Monoclinic ZrIrNi2Si4 from first principles

This crystal was modelled from ZrPdNi2Si4 (Pm; itself made from NiSi by substitution) by replacing Pd by Ir.

Method
PBEsol: plane-wave DFT (VASP), gave the structure
PET-OMat-S: machine-learned potential, relaxed for itself

Computing times, on virtual CPUs of a shared server
Method | k-points | One run
PBEsol (VASP) | 6×10×3 | 2 min on 6 CPUs
SCAN (VASP) | 6×10×3 | 10 min on 4 CPUs
PET-OMat-S | n/a | under 1 s on 1 CPU
One run is the wall time to compute the 16-atom cell from scratch, at fixed geometry with those k-points, plus any analysis of its bands, orbitals and charges, which differs between methods.

The density of states is a broadened average over interpolated bands, and can be 20% or more from the value at the Fermi level itself. The properties listed below are for a state with no moment on Ni.

Properties
Formation energy (eV/atom): PBEsol gives −0.611, PET-OMat-S gives −0.527
Volume per atom (Å³): PBEsol gives 13.94, PET-OMat-S gives 14.30
Bulk modulus (GPa): PET-OMat-S gives 152
Density of states within 0.4 eV of E_F (states/eV per atom): PBEsol gives 0.37

It has no band gap in PBEsol.

Stability
At 0 K, PET-OMat-S finds no imaginary vibration in a supercell of 64 atoms.

Structure
The crystal is monoclinic, Pm (No. 6), with a = 5.344 Å, b = 3.640 Å, c = 11.537 Å, β = 96.3°. Its sites are Si 1b (0.772, 1/2, 0.3277), 1a (0.088, 0, 0.2350), 1b (0.303, 1/2, 0.4525), 1a (0.639, 0, 0.0216), 1b (0.901, 1/2, 0.7828), 1a (0.206, 0, 0.6963), 1b (0.424, 1/2, 0.8794), 1a (0.680, 0, 0.5450); Ni 1a (0.464, 0, 0.3553), 1a (0.987, 0, 0.4239), 1a (0.602, 0, 0.8209), 1b (0.006, 1/2, 0.5899); Zr 1b (0.403, 1/2, 0.1469), 1a (0.106, 0, 0.9478); Ir 1b (0.898, 1/2, 0.1238), 1b (0.520, 1/2, 0.6514).